Relaxed structures: VTiNbO6

In VTiNbO6, every Ti atom was replaced by Mo, Hf or W. Each began in the structure of VTiNbO6, and the atoms and the lattice relaxed within its symmetry.

VHfNbO6 (Cm), held on the lattice of VTiNbO6, spin-polarized, relaxed in PBE (VASP):
{"group": "Cm", "cell": {"a": 14.514, "b": 3.022, "c": 4.814, "beta": 91.7}, "sites": [["Hf", "2a", 0.4935, 0.5, 0.4919], ["Nb", "2a", 0.165, 0.5, 0.0167], ["O", "2a", 0.0665, 0.5, 0.305], ["O", "2a", 0.101, 0, 0.809], ["O", "2a", 0.2277, 0, 0.219], ["O", "2a", 0.2721, 0.5, 0.792], ["O", "2a", 0.3957, 0.5, 0.1836], ["O", "2a", 0.4354, 0, 0.7008], ["V", "2a", 0.3431, 0, 0.982]]}
